Crystal record: Sb2Sn2O7 (Fd-3m)

Sb2Sn2O7 was modelled from Bi2Sn2O7 (Fd-3m) by replacing Bi by Sb.

The geometry is from PBE (Quantum ESPRESSO, 80 Ry cutoff) under symmetry constraints. Single-point runs followed with the hybrid PBE0@PBE (GPAW). Values from the machine-learned potential SevenNet-0 follow a separate relaxation.

Computing times, on virtual CPUs of a shared server
Method | k-points | One run
PBE (Quantum ESPRESSO) | 3×3×3 | 3 min on 8 CPUs
LAK (VASP) | 3×3×3 | not given
PBE0@PBE (GPAW) | 2×2×2 | not given
SevenNet-0 | n/a | under 1 s on 1 CPU
One run is the wall time to compute the 22-atom cell from scratch, at fixed geometry with those k-points, plus any analysis of its bands, orbitals and charges, which differs between methods.

A machine-learned potential finds that this structure, once disturbed, distorts and gains at least 97 meV per atom.

The crystal is cubic (Fd-3m). Its primitive cell in extended XYZ format, in Å:
22
Lattice="5.3221 3.7633 3.7633 5.3221 3.7633 -3.7633 0 7.5266 0" pbc="T T T"
O 0 0 0
O 2.661 3.763 0
O 7.983 12.867 1.577
O 5.322 9.104 1.577
O 10.214 11.29 0
O 7.983 12.867 -1.577
O 7.983 9.713 1.577
O 5.753 11.29 0
O 7.983 9.713 -1.577
O 5.322 9.104 -1.577
O 5.322 5.949 1.577
O 5.322 5.949 -1.577
O 7.553 7.527 0
O 3.092 7.527 0
Sn 6.653 5.645 0
Sn 3.992 7.527 1.882
Sn 3.992 7.527 -1.882
Sn 6.653 9.408 0
Sb 1.331 5.645 0
Sb 3.992 3.763 -1.882
Sb 3.992 3.763 1.882
Sb 1.331 1.882 0

Band gap (eV): PBE gives 2.09, PBE0@PBE gives 3.79
Formation energy (eV/atom): PBE gives −1.289, SevenNet-0 gives −1.402
Volume per atom (Å³): PBE gives 13.70, SevenNet-0 gives 13.62
Bulk modulus (GPa): SevenNet-0 gives 163

In PBE the gap is indirect; the valence edge is mainly O p and Sb s; the conduction edge is mainly Sb p and O s.

At 0 K, SevenNet-0 finds it unstable, with imaginary vibration at the zone centre (down to 220i cm⁻¹).